Ba2SrPd (Immm)

The starting structure is a calculated one from the Alexandria database (agm005596540).

Method
r2SCAN: meta-GGA DFT (our DFT code), gave the structure
HSE06: hybrid DFT (our DFT code), at the r2SCAN geometry
PBEsol: plane-wave DFT (our DFT code), relaxed for itself
PET-MAD-S 1.6: machine-learned potential, relaxed for itself

Computing times, on virtual CPUs of a shared AMD EPYC server
Method | k-points | One run
r2SCAN (our DFT code) | 8×8×8 | 76 s on 1 CPU
r2SCAN (VASP) | 8×8×8 | not given
PBEsol (our DFT code) | 8×8×8 | 47 s on 1 CPU
r2SCAN+SOC (our DFT code) | 8×8×8 | 95 s on 2 CPUs
HSE06 (our DFT code) | 8×8×8 | 53 s on 8 CPUs
PET-MAD-S 1.6 | n/a | under 1 s on 1 CPU
One run is the wall time to compute the 4-atom cell from scratch, at fixed geometry with those k-points, plus any analysis of its bands, orbitals and charges, which differs between methods.

The Fermi velocity is from interpolated bands, which at times puts it 10 to 20% too low. HSE06 tends to make a metal's bands too wide and its moments too large, so a GGA is often nearer to measurement. The density of states is a broadened average over interpolated bands, and can be 20% or more from the value at the Fermi level itself.

Structure
The crystal is orthorhombic (Immm). Its primitive cell in extended XYZ format, in Å:
4
Lattice="-4.6319 0 0 0 6.1563 0 2.3159 -3.0781 -6.8649" pbc="T T T"
Sr 0 0 0
Pd 0 3.078 0
Ba -2.316 3.078 -2.122
Ba 0 0 -4.743

Properties
Property | r2SCAN | HSE06 | PBEsol | PET-MAD-S 1.6
Formation energy (eV/atom) | −0.372 | n/a | −0.333 | −0.352
Volume per atom (Å³) | 48.94 | n/a | 45.38 | 47.63
Bulk modulus (GPa) | n/a | n/a | 14 | 17
Density of states at E_F (states/eV per atom) | 0.63 | 0.52 | 0.62 | n/a
Shear modulus (GPa) | n/a | n/a | 9 | 8
Debye temperature from elasticity (K) | n/a | n/a | 136 | 129
Highest phonon at Γ (cm⁻¹) | n/a | n/a | 133 | 121
Mean Fermi velocity (10⁵ m/s) | 2.9 | 3.3 | 2.8 | n/a

It has no band gap in r2SCAN. It has none in HSE06 either. With 11×11×11 k-points in place of 8×8×8, r2SCAN gives a mean Fermi velocity of 3.2 × 10⁵ m/s.

Stability
At 0 K, PBEsol finds no imaginary vibration at the zone centre.